Relaxed structures: MgSiN2

One point defect at a time was put into MgSiN2: N vacancy; Mg vacancy; Si vacancy. The perfect cell has 32 atoms. Its lattice was held, and the atoms relaxed.

A neutral N vacancy in MgSiN2 (I-42d), 32-atom cell, spin-polarized, relaxed in PBEsol (VASP):
{"group": "C2", "cell": {"a": 9.217, "b": 9.217, "c": 9.227, "beta": 119.96}, "sites": [["Mg", "4c", 0.1836, 0.5564, 0.1198], ["Mg", "4c", 0.1865, 0.0642, 0.1256], ["Mg", "4c", 0.1879, 0.8143, 0.6259], ["Mg", "4c", 0.1893, 0.3087, 0.6204], ["N", "2a", 0, 0.9069, 0], ["N", "2b", 0, 0.1547, 0.5], ["N", "2b", 0, 0.6615, 0.5], ["N", "4c", 0.0914, 0.6833, 0.2467], ["N", "4c", 0.0927, 0.1906, 0.2496], ["N", "4c", 0.0955, 0.9367, 0.7522], ["N", "4c", 0.0969, 0.4371, 0.737], ["N", "4c", 0.2485, 0.9696, 0.4992], ["N", "4c", 0.2499, 0.218, 0.9982], ["Si", "4c", 0.0608, 0.0628, 0.3733], ["Si", "4c", 0.062, 0.5624, 0.3779], ["Si", "4c", 0.0629, 0.8115, 0.8766], ["Si", "4c", 0.0662, 0.3194, 0.8699]]}

A neutral Mg vacancy in MgSiN2 (I-42d), 32-atom cell, spin-polarized, relaxed in PBEsol (VASP):
{"group": "I-4", "cell": {"a": 6.518, "c": 15.988}, "sites": [["Mg", "2b", 0, 0, 0.5], ["Mg", "2c", 0, 0.5, 0.25], ["Mg", "2d", 0, 0.5, 0.75], ["Mg", "8g", 0.2455, 0.2455, 0.1232], ["N", "8g", 0.0282, 0.2178, 0.3114], ["N", "8g", 0.0306, 0.72, 0.5633], ["N", "8g", 0.0319, 0.2196, 0.8128], ["N", "8g", 0.0331, 0.6975, 0.0676], ["Si", "4e", 0, 0, 0.2491], ["Si", "4f", 0, 0.5, 0.5032], ["Si", "8g", 0.2471, 0.7523, 0.6266]]}
